Relaxed structures: WMoVS6

Sheets with different numbers of layers were taken from layered WMoVS6, stacked as in the bulk. Each sheet stands free in vacuum, and its atoms and in-plane lattice relaxed.

WMoVS6 (Cm), relaxed in rev-vdW-DF2 (VASP):
{"group": "Cm", "cell": {"a": 12.087, "b": 3.173, "c": 9.457, "beta": 120.31}, "sites": [["Mo", "2a", 0.1669, 0.5, 0.3339], ["S", "2a", 0.0049, 0, 0.7533], ["S", "2a", 0.1054, 0, 0.4734], ["S", "2a", 0.1653, 0.5, 0.0795], ["S", "2a", 0.2786, 0.5, 0.8108], ["S", "2a", 0.3381, 0, 0.4133], ["S", "2a", 0.4423, 0, 0.1352], ["V", "2a", 0.002, 0, 0.0027], ["W", "2a", 0.3326, 0, 0.6639]]}

WMoVS6 (Cm), relaxed in vdW-DF-cx (SIESTA):
{"group": "Cm", "cell": {"a": 11.953, "b": 3.167, "c": 9.406, "beta": 120.0}, "sites": [["Mo", "2a", 0.3332, 0, 0.6662], ["S", "2a", 0.0599, 0.5, 0.8643], ["S", "2a", 0.1601, 0.5, 0.587], ["S", "2a", 0.2235, 0, 0.1889], ["S", "2a", 0.3324, 0, 0.9206], ["S", "2a", 0.3964, 0.5, 0.5262], ["S", "2a", 0.4933, 0.5, 0.2473], ["V", "2a", 0.4979, 0.5, 0.9974], ["W", "2a", 0.1674, 0.5, 0.3361]]}

A sheet of WMoVS6 (Cm), 1 layer, relaxed in r2SCAN+D3(BJ) (VASP):
9
Lattice="3.178 0 0 -1.589 8.2757 0 0 0 16.138" pbc="T T F"
S 0 3.67 6.514
S 1.589 0.892 6.588
S 1.589 6.466 6.562
V 0 0.031 8.072
Mo 1.589 2.766 8.072
W 0 5.491 8.072
S 1.589 0.892 9.556
S 0 3.67 9.631
S 1.589 6.466 9.582

A sheet of WMoVS6 (Cm), 1 layer, relaxed in rev-vdW-DF2 (VASP):
9
Lattice="3.1722 0 0 -1.5861 8.2537 0 0 0 16.138" pbc="T T F"
S 0 3.659 6.498
S 1.586 6.452 6.546
S 1.586 0.888 6.576
V 0 0.028 8.072
Mo 1.586 2.758 8.072
W 0 5.48 8.072
S 1.586 0.888 9.568
S 0 3.659 9.646
S 1.586 6.452 9.598

A sheet of WMoVS6 (Cm), 1 layer, relaxed in vdW-DF-cx (SIESTA):
9
Lattice="3.166 0 0 -1.583 8.2375 0 0 0 16.138" pbc="T T F"
S 0 3.653 6.491
S 1.583 6.437 6.536
S 1.583 0.888 6.563
V 0 0.028 8.072
Mo 1.583 2.752 8.072
W 0 5.47 8.072
S 1.583 0.888 9.582
S 1.583 6.437 9.609
S 0 3.653 9.654

A sheet of WMoVS6 (Cm), 2 layers, relaxed in r2SCAN+D3(BJ) (VASP):
18
Lattice="3.1756 0 0 -1.5878 8.2712 0 0 0 22.111" pbc="T T F"
S 0 3.663 6.492
S 1.588 6.459 6.543
S 1.588 0.883 6.566
V 0 0.024 8.06
Mo 1.588 2.757 8.053
W 0 5.482 8.056
S 1.588 0.887 9.534
S 0 3.661 9.604
S 1.588 6.459 9.56
S 1.588 4.608 12.511
S 0 1.826 12.58
S 0 7.402 12.561
V 1.588 0.965 14.06
Mo 0 3.7 14.061
W 1.588 6.427 14.066
S 0 1.827 15.548
S 1.588 4.603 15.623
S 0 7.402 15.578

A sheet of WMoVS6 (Cm), 2 layers, relaxed in rev-vdW-DF2 (VASP):
18
Lattice="3.1711 0 0 -1.5855 8.2541 0 0 0 22.111" pbc="T T F"
S 0 3.657 6.488
S 1.586 6.452 6.539
S 1.586 0.883 6.565
V 0 0.024 8.075
Mo 1.586 2.754 8.066
W 0 5.476 8.069
S 1.586 0.887 9.563
S 0 3.655 9.635
S 1.586 6.451 9.591
S 1.586 4.595 12.48
S 0 7.387 12.531
S 0 1.818 12.551
V 1.586 0.957 14.046
Mo 0 3.689 14.047
W 1.586 6.412 14.053
S 0 1.819 15.549
S 1.586 4.588 15.626
S 0 7.386 15.582

A sheet of WMoVS6 (Cm), 2 layers, relaxed in vdW-DF-cx (SIESTA):
18
Lattice="3.1647 0 0 -1.5824 8.2374 0 0 0 22.111" pbc="T T F"
S 0 3.652 6.52
S 1.582 0.885 6.592
S 1.582 6.439 6.57
V 0 0.026 8.115
Mo 1.582 2.75 8.106
W 0 5.467 8.11
S 1.582 0.889 9.615
S 1.582 6.438 9.64
S 0 3.649 9.681
S 1.582 4.585 12.434
S 0 1.813 12.499
S 0 7.368 12.482
V 1.582 0.953 14.006
Mo 0 3.679 14.007
W 1.582 6.398 14.012
S 0 1.815 15.522
S 1.582 4.577 15.593
S 0 7.368 15.552
